Crystal record: VPdPt (Fmm2)

This crystal was modelled from VPt2 (Immm) by making a 1 + 1 superlattice of Pt and Pd (010) planes, then rearranging the Pd and Pt atoms into a pattern of space group Fmm2.

Method
We optimised the atoms and lattice with plane-wave r2SCAN in our DFT code, keeping the symmetry. We then ran the hybrid HSE06 (our DFT code) on the result. For comparison we relaxed it with the machine-learned potential PET-OMat-S.

Computing times, on virtual CPUs of a shared AMD EPYC server
Method | k-points | One run
r2SCAN (our DFT code) | 7×7×7 | 3.7 min on 1 CPU
r2SCAN (VASP) | 7×7×7 | not given
mBEEF (VASP) | 7×7×7 | not given
r2SCAN+SOC (our DFT code) | 7×7×7 | 6.8 min on 8 CPUs
HSE06 (our DFT code) | 7×7×7 | 2.3 min on 16 CPUs
PET-OMat-S | n/a | under 1 s on 1 CPU
One run is the wall time to compute the 12-atom cell from scratch, at fixed geometry with those k-points, plus any analysis of its bands, orbitals and charges, which differs between methods.

HSE06 tends to make a metal's bands too wide and its moments too large, so a GGA is often nearer to measurement. The density of states is a broadened average over interpolated bands, and can be 20% or more from the value at the Fermi level itself. The k-mesh alone can make changes of about 3% in the density of states, so its trend here is hardly resolved.

Properties
Property | Method and value
Formation energy (eV/atom) | r2SCAN gives −0.461, PET-OMat-S gives −0.434
Volume per atom (Å³) | r2SCAN gives 14.25, PET-OMat-S gives 14.57
Bulk modulus (GPa) | PET-OMat-S gives 206
Density of states within 0.4 eV of E_F (states/eV per atom) | r2SCAN gives 0.73, HSE06 gives 0.55

It has no band gap in r2SCAN. It has none in HSE06 either.

Stability
At 0 K, PET-OMat-S finds no imaginary vibration in a supercell of 48 atoms. In r2SCAN another ordering, of space group Fddd, lies 4 meV/atom lower.

Structure
data_VPdPt
_symmetry_space_group_name_H-M 'Fmm2'
_symmetry_Int_Tables_number 42
_cell_length_a 5.437
_cell_length_b 7.57
_cell_length_c 16.625
_cell_angle_alpha 90
_cell_angle_beta 90
_cell_angle_gamma 90
loop_
_atom_site_label
_atom_site_fract_x
_atom_site_fract_y
_atom_site_fract_z
V1 0.25 0.25 0.0004
V2 0 0 0.7484
V3 0 0 0.2537
Pd1 0.25 0.25 0.1679
Pd2 0 0 0.9198
Pt1 0 0 0.4201
Pt2 0.25 0.25 0.3292
Pt3 0 0 0.5814
Pd3 0 0 0.0816